Relaxed structures: PtS2

Films of PtS2 with (001) faces were cut to different thicknesses. Each has the bulk's composition, and bare surfaces. The in-plane lattice was held at the bulk's, and all atoms relaxed.

The (001) surface of PtS2 (Fd-3m), 5.0 Å film, relaxed in r2SCAN:
12
Lattice="7.0709 0 0 0 7.0709 0 0 0 15.7324" pbc="T T F"
S 1.55 0 6.63
S 5.521 0 6.63
S 1.501 3.535 6.575
S 5.57 3.535 6.575
Pt 0 1.795 6.734
Pt 0 5.275 6.734
Pt 1.795 0 8.998
Pt 5.275 0 8.998
S 0 1.55 9.102
S 0 5.521 9.102
S 3.535 1.501 9.157
S 3.535 5.57 9.157

The (001) surface of PtS2 (Fd-3m), 5.0 Å film, relaxed in PBEsol:
12
Lattice="7.0468 0 0 0 7.0468 0 0 0 15.7324" pbc="T T F"
S 1.529 0 6.618
S 5.518 0 6.618
S 1.491 3.523 6.605
S 5.556 3.523 6.605
Pt 0 1.787 6.75
Pt 0 5.26 6.75
Pt 1.787 0 8.983
Pt 5.26 0 8.983
S 0 1.529 9.115
S 3.523 1.491 9.127
S 0 5.518 9.115
S 3.523 5.556 9.127

The (001) surface of PtS2 (Fd-3m), 7.5 Å film, relaxed in r2SCAN:
18
Lattice="7.0709 0 0 0 7.0709 0 0 0 18.2241" pbc="T T F"
S 1.597 0 6.692
S 5.473 0 6.692
S 1.539 3.535 6.678
S 5.532 3.535 6.678
Pt 0 1.805 6.758
Pt 0 5.266 6.758
S 0 1.585 9.037
S 0 5.486 9.037
Pt 1.768 0 9.112
Pt 5.303 0 9.112
S 3.535 1.585 9.187
S 3.535 5.486 9.187
S 1.938 0 11.532
S 5.133 0 11.532
Pt 3.535 1.805 11.466
S 1.997 3.535 11.546
S 5.074 3.535 11.546
Pt 3.535 5.266 11.466

The (001) surface of PtS2 (Fd-3m), 7.5 Å film, relaxed in PBEsol:
18
Lattice="7.0468 0 0 0 7.0468 0 0 0 18.2241" pbc="T T F"
S 1.572 0 6.704
S 5.475 0 6.704
Pt 0 1.799 6.791
S 1.532 3.523 6.757
S 5.515 3.523 6.757
Pt 0 5.248 6.791
Pt 1.762 0 9.112
Pt 5.285 0 9.112
S 0 1.574 9.07
S 0 5.473 9.07
S 3.523 1.574 9.154
S 3.523 5.473 9.154
Pt 3.523 1.799 11.433
Pt 3.523 5.248 11.433
S 1.951 0 11.52
S 5.095 0 11.52
S 1.992 3.523 11.467
S 5.055 3.523 11.467

The (001) surface of PtS2 (Fd-3m), 10.0 Å film, relaxed in r2SCAN:
24
Lattice="7.0709 0 0 0 7.0709 0 0 0 20.7157" pbc="T T F"
S 1.599 0 6.708
S 5.472 0 6.708
S 1.542 3.535 6.729
S 5.529 3.535 6.729
Pt 0 1.805 6.775
Pt 0 5.266 6.775
S 0 1.588 9.044
S 0 5.483 9.044
Pt 1.758 0 9.129
Pt 5.313 0 9.129
S 3.535 1.596 9.194
S 3.535 5.475 9.194
S 1.939 0 11.522
S 5.132 0 11.522
Pt 3.535 1.778 11.586
Pt 3.535 5.293 11.586
S 1.948 3.535 11.671
S 5.123 3.535 11.671
Pt 1.731 3.535 13.941
Pt 5.34 3.535 13.941
S 3.535 1.937 14.007
S 0 1.994 13.986
S 0 5.077 13.986
S 3.535 5.134 14.007

The (001) surface of PtS2 (Fd-3m), 10.0 Å film, relaxed in PBEsol:
24
Lattice="7.0468 0 0 0 7.0468 0 0 0 20.7157" pbc="T T F"
S 1.573 0 6.738
S 5.474 0 6.738
Pt 0 1.799 6.827
S 1.534 3.523 6.831
S 5.513 3.523 6.831
Pt 0 5.248 6.827
Pt 1.747 0 9.147
Pt 5.3 0 9.147
S 0 1.579 9.1
S 0 5.468 9.1
S 3.523 1.58 9.189
S 3.523 5.466 9.189
S 1.943 0 11.526
S 5.104 0 11.526
Pt 3.523 1.776 11.568
S 1.945 3.523 11.616
S 5.102 3.523 11.616
Pt 3.523 5.271 11.568
S 0 1.989 13.885
Pt 1.725 3.523 13.888
Pt 5.322 3.523 13.888
S 0 5.058 13.885
S 3.523 1.951 13.977
S 3.523 5.096 13.977

The (001) surface of PtS2 (Fd-3m), 12.5 Å film, relaxed in r2SCAN:
30
Lattice="7.0709 0 0 0 7.0709 0 0 0 23.2073" pbc="T T F"
S 1.606 0 6.703
S 5.465 0 6.703
S 1.543 3.535 6.707
S 5.528 3.535 6.707
Pt 0 1.805 6.752
Pt 0 5.266 6.752
S 0 1.587 9.014
S 0 5.484 9.014
Pt 1.759 0 9.12
Pt 5.312 0 9.12
S 3.535 1.601 9.212
S 3.535 5.47 9.212
S 1.935 0 11.512
S 5.136 0 11.512
Pt 3.535 1.768 11.604
Pt 3.535 5.303 11.604
S 1.935 3.535 11.695
S 5.136 3.535 11.695
S 3.535 1.934 13.995
S 3.535 5.137 13.995
Pt 1.759 3.535 14.087
Pt 5.312 3.535 14.087
S 0 1.948 14.193
S 0 5.122 14.193
S 1.543 0 16.5
S 5.528 0 16.5
Pt 0 1.73 16.455
S 1.606 3.535 16.505
S 5.465 3.535 16.505
Pt 0 5.341 16.455

The (001) surface of PtS2 (Fd-3m), 12.5 Å film, relaxed in PBEsol:
30
Lattice="7.0468 0 0 0 7.0468 0 0 0 23.2073" pbc="T T F"
S 1.582 0 6.73
S 5.465 0 6.73
Pt 0 1.799 6.8
S 1.537 3.523 6.816
S 5.51 3.523 6.816
Pt 0 5.248 6.8
Pt 1.75 0 9.14
Pt 5.297 0 9.14
S 0 1.576 9.059
S 0 5.471 9.059
S 3.523 1.588 9.224
S 3.523 5.459 9.224
S 1.939 0 11.516
S 5.108 0 11.516
Pt 3.523 1.762 11.604
Pt 3.523 5.285 11.604
S 1.939 3.523 11.691
S 5.108 3.523 11.691
S 3.523 1.935 13.983
S 3.523 5.112 13.983
S 0 1.947 14.149
Pt 1.75 3.523 14.068
Pt 5.297 3.523 14.068
S 0 5.099 14.149
S 1.537 0 16.391
S 5.51 0 16.391
Pt 0 1.724 16.407
Pt 0 5.322 16.407
S 1.582 3.523 16.477
S 5.465 3.523 16.477
